Computed properties of Ti4Ru2Fe4Ir2ZnGa3 (Fmm2)

This crystal was built from Ti2RuFe2IrGa2 (P-4m2) by replacing 25% of the Ga by Zn in an ordered pattern.

The geometry is from PBEsol (VASP, 450 eV cutoff) under symmetry constraints. Single-point runs followed with r2SCAN (VASP). Values from the machine-learned potential MACE-MPA-0 follow a separate relaxation.

Computing times, on virtual CPUs of a shared Intel Xeon server
Method | k-points | One run
PBEsol (VASP) | 6×6×6 | not given
r2SCAN (VASP) | 6×6×6 | not given
MACE-MPA-0 | n/a | under 1 s on 1 CPU
PBEsol+DMFT (w2dynamics) | 6×6×6 | 18 min on 16 CPUs
One run is the wall time to compute the 16-atom cell from scratch, at fixed geometry with those k-points, plus any analysis of its bands, orbitals and charges, which differs between methods. DMFT's k-points and times are for primitive cells, which can have fewer atoms, and one run covers its bands and all the iterations of its loop.

The density of states is a broadened average over interpolated bands, and can be 20% or more from the value at the Fermi level itself. The spins were started parallel, and another order may lie lower.

Property | PBEsol | MACE-MPA-0 | r2SCAN
Formation energy (eV/atom) | −0.522 | −0.484 | n/a
Spin moment per atom (μB) | 0.14 | n/a | 0.21
Volume per atom (Å³) | 12.96 | 13.55 | n/a
Bulk modulus (GPa) | n/a | 191 | n/a
Density of states within 0.4 eV of E_F (states/eV per atom) | 0.82 | n/a | 0.52

It has no band gap in PBEsol, and the states at the Fermi level are mainly Fe d. Dynamical mean-field theory (PBEsol+DMFT in w2dynamics; U = 6.6 eV and J = 0.82 eV on Fe d; U = 4.7 eV and J = 0.62 eV on Ru d; U = 3.7 eV and J = 0.57 eV on Ti d) describes the paramagnet at 600 K. Such results depend on U and J. The paramagnet is a Fermi liquid. It has a mass enhancement of 1.6 and unscreened d moments of up to 0.7 μB.

At 0 K, MACE-MPA-0 finds no imaginary vibration in a supercell of 64 atoms. Its PBEsol energy of mixing from Ti2RuFe2IrGa2 and Ti2RuFe2IrZn2 in the P-4m2 structure is +4 meV/atom.

{"space_group": "Fmm2 (No. 42)", "abc_angstrom": [8.374, 8.375, 11.829], "angles": [90, 90, 90], "sites": [["Ti", "4a", 0, 0, 0.6262], ["Ti", "4a", 0, 0, 0.1287], ["Ti", "8b", 0.25, 0.25, 0.3725], ["Fe", "8c", 0, 0.2504, 0.2499], ["Fe", "8d", 0.2494, 0, 0.0003], ["Zn", "4a", 0, 0, 0.3739], ["Ga", "4a", 0, 0, 0.8733], ["Ga", "8b", 0.25, 0.25, 0.1266], ["Ru", "8d", 0.2511, 0, 0.2494], ["Ir", "8c", 0, 0.2491, 0.0002]]}